Relaxed structures: Cu5Zn2Al

Films of Cu5Zn2Al with (100) faces were cut to different thicknesses. Each has the bulk's composition, and bare surfaces. Indices refer to the conventional cell of the ordered crystal (I4/mmm). On the tetragonal axes of the simpler crystal in which Al and Cu aren't told apart, (100) is of the type {110}. The in-plane lattice was held at the bulk's, and all atoms relaxed.

The (100) surface of Cu5Zn2Al (I4/mmm), 3.7 Å film, relaxed in r2SCAN:
16
Lattice="14.0562 0 0 0 3.7349 0 0 0 14.8584" pbc="T T F"
Zn 3.557 1.867 6.378
Zn 10.499 1.867 6.378
Cu 1.84 0 6.519
Cu 12.216 0 6.519
Al 0 1.867 6.494
Cu 5.227 0 6.64
Cu 8.829 0 6.64
Cu 7.028 1.867 6.706
Cu 0 0 8.152
Cu 1.801 1.867 8.219
Cu 12.255 1.867 8.219
Cu 5.188 1.867 8.339
Cu 8.868 1.867 8.339
Al 7.028 0 8.364
Zn 3.471 0 8.481
Zn 10.585 0 8.481

The (100) surface of Cu5Zn2Al (I4/mmm), 3.7 Å film, relaxed in PBEsol:
16
Lattice="14.05 0 0 0 3.7169 0 0 0 14.8584" pbc="T T F"
Zn 3.555 1.858 6.376
Zn 10.495 1.858 6.376
Cu 1.84 0 6.526
Cu 12.21 0 6.526
Al 0 1.858 6.474
Cu 5.233 0 6.649
Cu 8.817 0 6.649
Cu 7.025 1.858 6.71
Cu 0 0 8.148
Cu 1.792 1.858 8.209
Cu 12.258 1.858 8.209
Cu 5.185 1.858 8.332
Cu 8.865 1.858 8.332
Al 7.025 0 8.384
Zn 3.47 0 8.482
Zn 10.58 0 8.482

The (100) surface of Cu5Zn2Al (I4/mmm), 5.6 Å film, relaxed in r2SCAN:
24
Lattice="14.0562 0 0 0 3.7349 0 0 0 16.7168" pbc="T T F"
Zn 3.543 1.867 6.399
Zn 10.514 1.867 6.399
Cu 1.754 0 6.58
Cu 5.268 0 6.593
Cu 8.788 0 6.593
Cu 12.302 0 6.58
Al 0 1.867 6.557
Cu 7.028 1.867 6.626
Cu 0 0 8.358
Zn 3.488 0 8.358
Al 7.028 0 8.358
Zn 10.568 0 8.358
Cu 1.769 1.867 8.358
Cu 5.222 1.867 8.358
Cu 8.834 1.867 8.358
Cu 12.287 1.867 8.358
Cu 1.754 0 10.137
Cu 5.268 0 10.123
Cu 8.788 0 10.123
Cu 12.302 0 10.137
Cu 7.028 1.867 10.091
Al 0 1.867 10.16
Zn 3.543 1.867 10.318
Zn 10.514 1.867 10.318

The (100) surface of Cu5Zn2Al (I4/mmm), 5.6 Å film, relaxed in PBEsol:
24
Lattice="14.05 0 0 0 3.7169 0 0 0 16.7168" pbc="T T F"
Zn 3.54 1.858 6.401
Zn 10.51 1.858 6.401
Al 0 1.858 6.542
Cu 1.757 0 6.588
Cu 5.269 0 6.6
Cu 8.781 0 6.6
Cu 12.293 0 6.588
Cu 7.025 1.858 6.627
Cu 0 0 8.358
Zn 3.487 0 8.358
Al 7.025 0 8.358
Zn 10.563 0 8.358
Cu 1.761 1.858 8.358
Cu 5.216 1.858 8.358
Cu 8.834 1.858 8.358
Cu 12.289 1.858 8.358
Cu 1.757 0 10.129
Cu 5.269 0 10.117
Cu 8.781 0 10.117
Cu 12.293 0 10.129
Cu 7.025 1.858 10.09
Al 0 1.858 10.174
Zn 3.54 1.858 10.316
Zn 10.51 1.858 10.316

The (100) surface of Cu5Zn2Al (I4/mmm), 7.4 Å film, relaxed in r2SCAN:
32
Lattice="14.0562 0 0 0 3.7349 0 0 0 18.5752" pbc="T T F"
Zn 3.348 1.867 6.419
Zn 10.708 1.867 6.419
Cu 5.125 0 6.536
Cu 8.931 0 6.536
Cu 7.028 1.867 6.515
Cu 1.634 0 6.639
Cu 12.422 0 6.639
Al 0 1.867 6.557
Al 7.028 0 8.152
Cu 5.214 1.867 8.234
Cu 8.842 1.867 8.234
Zn 3.413 0 8.364
Zn 10.643 0 8.364
Cu 1.681 1.867 8.508
Cu 12.375 1.867 8.508
Cu 0 0 8.559
Cu 7.028 1.867 10.016
Cu 5.347 0 10.068
Cu 8.709 0 10.068
Zn 3.615 1.867 10.211
Zn 10.442 1.867 10.211
Cu 1.814 0 10.341
Cu 12.242 0 10.341
Al 0 1.867 10.423
Cu 5.394 1.867 11.937
Cu 8.662 1.867 11.937
Al 7.028 0 12.018
Cu 1.903 1.867 12.039
Cu 12.153 1.867 12.039
Cu 0 0 12.06
Zn 3.68 0 12.156
Zn 10.376 0 12.156

The (100) surface of Cu5Zn2Al (I4/mmm), 7.4 Å film, relaxed in PBEsol:
32
Lattice="14.05 0 0 0 3.7169 0 0 0 18.5752" pbc="T T F"
Zn 3.397 1.858 6.419
Zn 10.653 1.858 6.419
Al 0 1.858 6.536
Cu 7.025 1.858 6.549
Cu 1.667 0 6.634
Cu 5.165 0 6.559
Cu 8.885 0 6.559
Cu 12.383 0 6.634
Al 7.025 0 8.209
Cu 5.22 1.858 8.275
Cu 8.83 1.858 8.275
Zn 3.434 0 8.363
Zn 10.616 0 8.363
Cu 0 0 8.513
Cu 1.696 1.858 8.47
Cu 12.354 1.858 8.47
Cu 5.329 0 10.106
Cu 8.721 0 10.106
Cu 7.025 1.858 10.062
Zn 3.591 1.858 10.213
Zn 10.459 1.858 10.213
Cu 1.805 0 10.3
Cu 12.245 0 10.3
Al 0 1.858 10.366
Cu 5.358 1.858 11.941
Cu 8.692 1.858 11.941
Cu 0 0 12.026
Al 7.025 0 12.039
Cu 1.86 1.858 12.016
Cu 12.19 1.858 12.016
Zn 3.628 0 12.156
Zn 10.422 0 12.156

The (100) surface of Cu5Zn2Al (I4/mmm), 9.3 Å film, relaxed in r2SCAN:
40
Lattice="14.0562 0 0 0 3.7349 0 0 0 20.4335" pbc="T T F"
Zn 3.535 1.867 6.386
Zn 10.521 1.867 6.386
Cu 5.266 0 6.546
Cu 8.79 0 6.546
Al 0 1.867 6.53
Cu 1.751 0 6.581
Cu 12.305 0 6.581
Cu 7.028 1.867 6.564
Zn 3.52 0 8.343
Al 7.028 0 8.309
Zn 10.537 0 8.343
Cu 0 0 8.388
Cu 1.767 1.867 8.373
Cu 5.274 1.867 8.353
Cu 8.782 1.867 8.353
Cu 12.289 1.867 8.373
Cu 1.765 0 10.217
Cu 5.322 0 10.217
Cu 8.734 0 10.217
Cu 12.291 0 10.217
Al 0 1.867 10.217
Zn 3.562 1.867 10.217
Cu 7.028 1.867 10.217
Zn 10.494 1.867 10.217
Cu 0 0 12.046
Zn 3.52 0 12.09
Al 7.028 0 12.124
Zn 10.537 0 12.09
Cu 1.767 1.867 12.061
Cu 5.274 1.867 12.08
Cu 8.782 1.867 12.08
Cu 12.289 1.867 12.061
Cu 1.751 0 13.852
Cu 5.266 0 13.888
Cu 8.79 0 13.888
Cu 12.305 0 13.852
Al 0 1.867 13.904
Cu 7.028 1.867 13.869
Zn 3.535 1.867 14.048
Zn 10.521 1.867 14.048

The (100) surface of Cu5Zn2Al (I4/mmm), 9.3 Å film, relaxed in PBEsol:
40
Lattice="14.05 0 0 0 3.7169 0 0 0 20.4335" pbc="T T F"
Zn 3.538 1.858 6.399
Zn 10.512 1.858 6.399
Al 0 1.858 6.535
Cu 1.756 0 6.6
Cu 5.27 0 6.564
Cu 8.78 0 6.564
Cu 12.294 0 6.6
Cu 7.025 1.858 6.579
Al 7.025 0 8.324
Cu 0 0 8.393
Zn 3.518 0 8.352
Zn 10.532 0 8.352
Cu 1.766 1.858 8.38
Cu 5.269 1.858 8.364
Cu 8.781 1.858 8.364
Cu 12.284 1.858 8.38
Cu 1.765 0 10.217
Cu 5.313 0 10.217
Cu 8.737 0 10.217
Cu 12.285 0 10.217
Al 0 1.858 10.217
Zn 3.557 1.858 10.217
Cu 7.025 1.858 10.217
Zn 10.493 1.858 10.217
Cu 0 0 12.04
Zn 3.518 0 12.082
Al 7.025 0 12.11
Zn 10.532 0 12.082
Cu 1.766 1.858 12.053
Cu 5.269 1.858 12.07
Cu 8.781 1.858 12.07
Cu 12.284 1.858 12.053
Cu 1.756 0 13.834
Cu 12.294 0 13.834
Cu 5.27 0 13.869
Cu 8.78 0 13.869
Al 0 1.858 13.899
Cu 7.025 1.858 13.855
Zn 3.538 1.858 14.034
Zn 10.512 1.858 14.034
